Relaxed structures: NbTa

Films of NbTa with (100) faces were cut to different thicknesses. Each has the bulk's composition, and bare surfaces. The in-plane lattice was held at the bulk's, and all atoms relaxed.

The (100) surface of NbTa (Cmmm), 4.9 Å film, relaxed in PBEsol (GPAW):
6
Lattice="4.6292 0 0 0 4.6476 0 0 0 16.2722" pbc="T T F"
Nb 2.315 0 6.686
Ta 0 2.324 6.713
Ta 0 0 8.136
Nb 2.315 2.324 8.136
Nb 2.315 0 9.586
Ta 0 2.324 9.559

The (100) surface of NbTa (Cmmm), 6.5 Å film, relaxed in PBEsol (GPAW):
8
Lattice="4.6292 0 0 0 4.6476 0 0 0 17.9083" pbc="T T F"
Nb 2.315 0 6.609
Ta 0 2.324 6.681
Nb 2.315 2.324 8.09
Ta 0 0 8.168
Ta 0 2.324 9.74
Nb 2.315 0 9.819
Ta 0 0 11.227
Nb 2.315 2.324 11.3

The (100) surface of NbTa (Cmmm), 8.2 Å film, relaxed in PBEsol (GPAW):
10
Lattice="4.6292 0 0 0 4.6476 0 0 0 19.5444" pbc="T T F"
Nb 2.315 0 6.67
Ta 0 2.324 6.713
Ta 0 0 8.122
Nb 2.315 2.324 8.103
Nb 2.315 0 9.772
Ta 0 2.324 9.772
Ta 0 0 11.422
Nb 2.315 2.324 11.441
Ta 0 2.324 12.831
Nb 2.315 0 12.875

The (100) surface of NbTa (Cmmm), 9.8 Å film, relaxed in PBEsol (GPAW):
12
Lattice="4.6292 0 0 0 4.6476 0 0 0 21.1804" pbc="T T F"
Nb 2.315 0 6.646
Ta 0 2.324 6.695
Ta 0 0 8.124
Nb 2.315 2.324 8.106
Nb 2.315 0 9.739
Ta 0 2.324 9.733
Ta 0 0 11.448
Nb 2.315 2.324 11.441
Nb 2.315 0 13.074
Ta 0 2.324 13.057
Ta 0 0 14.485
Nb 2.315 2.324 14.535
